Relaxed structures: FeB

Superlattices of FeB and NiB were built with (010) interfaces. Each has n planes of Fe and then n of Ni, and n was varied. Each stands free: its atoms and lattice relaxed, so the two kinds of layer share one in-plane lattice. The two pure crystals are given unstrained, in the same structure.

FeNiB2 (Pmc21), 1 + 1 superlattice, relaxed in PBEsol (VASP):
{"group": "Pmc2_1", "cell": {"a": 3.039, "b": 3.902, "c": 5.179}, "sites": [["B", "2a", 0, 0.1212, 0.4666], ["B", "2b", 0.5, 0.3707, 0.5312], ["Fe", "2b", 0.5, 0.1201, 0.1776], ["Ni", "2a", 0, 0.3749, 0.8247]]}

FeNiB2 (P21/c), 2 + 2 superlattice, relaxed in PBEsol (VASP):
{"group": "P2_1/c", "cell": {"a": 6.045, "b": 3.901, "c": 5.222, "beta": 90.2}, "sites": [["B", "4e", 0.1205, 0.6251, 0.4644], ["B", "4e", 0.3705, 0.1215, 0.0319], ["Fe", "4e", 0.1317, 0.1284, 0.3175], ["Ni", "4e", 0.3799, 0.622, 0.1745]]}
